Relaxed structures: BaSrSnBiO6

In BaSrSnBiO6, every Sr atom was replaced by Ca or Pb. Each began in the structure of BaSrSnBiO6, and the atoms and the lattice relaxed within its symmetry.

BaSrSnBiO6 (F-43m), unstable to distortion according to a learned potential, relaxed in r2SCAN-L (VASP):
{"group": "F-43m", "cell": {"a": 8.483}, "sites": [["Ba", "4c", 0.25, 0.25, 0.25], ["Bi", "4a", 0, 0, 0], ["O", "24f", 0, 0, 0.2575], ["Sn", "4b", 0, 0, 0.5], ["Sr", "4d", 0.25, 0.25, 0.75]]}

BaCaSnBiO6 (F-43m), unstable to distortion according to a learned potential, relaxed in PBEsol (Quantum ESPRESSO):
{"group": "F-43m", "cell": {"a": 8.423}, "sites": [["Ba", "4c", 0.25, 0.25, 0.25], ["Bi", "4a", 0, 0, 0], ["Ca", "4d", 0.25, 0.25, 0.75], ["O", "24f", 0, 0, 0.257], ["Sn", "4b", 0, 0, 0.5]]}

BaCaSnBiO6 (F-43m), unstable to distortion according to a learned potential, relaxed in r2SCAN-L (VASP):
{"group": "F-43m", "cell": {"a": 8.444}, "sites": [["Ba", "4c", 0.25, 0.25, 0.25], ["Bi", "4a", 0, 0, 0], ["Ca", "4d", 0.25, 0.25, 0.75], ["O", "24f", 0, 0, 0.2574], ["Sn", "4b", 0, 0, 0.5]]}

BaPbSnBiO6 (F-43m), unstable to distortion according to a learned potential, relaxed in PBEsol (Quantum ESPRESSO):
{"group": "F-43m", "cell": {"a": 8.459}, "sites": [["Ba", "4c", 0.25, 0.25, 0.25], ["Bi", "4a", 0, 0, 0], ["O", "24f", 0, 0, 0.2571], ["Pb", "4d", 0.25, 0.25, 0.75], ["Sn", "4b", 0, 0, 0.5]]}

BaPbSnBiO6 (F-43m), unstable to distortion according to a learned potential, relaxed in r2SCAN-L (VASP):
{"group": "F-43m", "cell": {"a": 8.493}, "sites": [["Ba", "4c", 0.25, 0.25, 0.25], ["Bi", "4a", 0, 0, 0], ["O", "24f", 0, 0, 0.2577], ["Pb", "4d", 0.25, 0.25, 0.75], ["Sn", "4b", 0, 0, 0.5]]}

BaCaSnBiO6 (F-43m), held on the lattice of BaSrSnBiO6, relaxed in r2SCAN (VASP):
{"group": "F-43m", "cell": {"a": 8.467}, "sites": [["Ba", "4c", 0.25, 0.25, 0.25], ["Bi", "4a", 0, 0, 0], ["Ca", "4d", 0.25, 0.25, 0.75], ["O", "24f", 0, 0, 0.2575], ["Sn", "4b", 0, 0, 0.5]]}

BaCaSnBiO6 (F-43m), held on the lattice of BaSrSnBiO6, relaxed in PBEsol (Quantum ESPRESSO):
{"group": "F-43m", "cell": {"a": 8.453}, "sites": [["Ba", "4c", 0.25, 0.25, 0.25], ["Bi", "4a", 0, 0, 0], ["Ca", "4d", 0.25, 0.25, 0.75], ["O", "24f", 0, 0, 0.257], ["Sn", "4b", 0, 0, 0.5]]}

BaCaSnBiO6 (F-43m), held on the lattice of BaSrSnBiO6, relaxed in r2SCAN-L (VASP):
{"group": "F-43m", "cell": {"a": 8.483}, "sites": [["Ba", "4c", 0.25, 0.25, 0.25], ["Bi", "4a", 0, 0, 0], ["Ca", "4d", 0.25, 0.25, 0.75], ["O", "24f", 0, 0, 0.2575], ["Sn", "4b", 0, 0, 0.5]]}
